Hexagonal V7Ru6C8 from first principles

The starting structure is that of Ta7Ru6B8 (P6/m), with Ta replaced by V, and B replaced by C.

Method
VASP relaxed the atoms and the lattice in PBE, with PBE PAW potentials (C, V_pv, Ru_pv), a 520 eV cutoff, Gaussian smearing of 0.1 eV and 3×3×9 k-points along the computed cell's own vectors. The spins are collinear and spin–orbit coupling is left out, so no moment has an orbital part. An atom's moment is the part within a sphere round it, so the atoms' moments needn't add up to the cell's.

Computing times, on virtual CPUs of a shared Intel Xeon server
Method | k-points | Work | Runs | Total CPU time
PBE (VASP) | 3×3×9 | 1 cell of 21 atoms, relaxed | 4 | 2.1 h
A total includes any relaxation, mostly from another method's geometry, and further runs for band edges, spin states, other properties or references, whose cells and meshes can differ.

A machine-learned potential finds that the relaxed structure, once disturbed, distorts and gains about 54 meV per atom or more. The PBE formation energy is against the pure elements, each relaxed by the same method, and has no fitted corrections. In a test on known compounds, such values lay typically 0.05 eV per atom from measured enthalpies, and over 0.18 in one case of ten.

Results
Property | Method and value
Net spin moment of the 21-atom cell | PBE gives 0.00 μB
Formation energy | PBE gives 0.146 eV/atom
Volume | PBE gives 10.06 Å³ per atom

In PBE the state given has no atom with a moment of 0.1 μB or more, and no gap or one of under 0.1 eV. Its spins started with sizes of 2.5 μB on V. The crystal was first relaxed from a start with parallel spins, and two other patterns of signs were then tried at that geometry. Both ended with much the same moments as the first. An order that wasn't tried may lie lower. The relaxation kept the symmetry of the atoms and their starting spins. Any distortions of under 0.02 Å were then averaged out.

As the formation energy is positive, the crystal is unstable against its elements in this method.

Structure
The crystal is hexagonal (P6/m). Its 21-atom cell in extended XYZ format, in Å:
21
Lattice="9.191 0 0 -4.5955 7.9597 0 0 0 2.8886" pbc="T T T"
C 0 5.306 0
C 4.596 2.653 0
C 5.007 6.315 1.444
C 1.218 1.179 1.444
C 7.561 0.466 1.444
C -0.412 1.645 1.444
C 3.377 6.781 1.444
C -2.965 7.494 1.444
V 0 0 0
V 1.904 7.28 0
V -2.661 5.969 0
V 0.757 2.671 0
V 2.692 0.68 0
V 7.256 1.991 0
V 3.839 5.289 0
Ru 5.594 3.833 1.444
Ru 3.075 2.928 1.444
Ru 5.118 1.199 1.444
Ru -0.999 4.127 1.444
Ru 1.521 5.031 1.444
Ru -0.522 6.761 1.444

Spin moments in μB, in the same order of atoms:
PBE: 0.00 0.00 0.00 0.00 0.00 0.00 0.00 0.00 0.00 0.00 0.00 0.00 0.00 0.00 0.00 0.00 0.00 0.00 0.00 0.00 0.00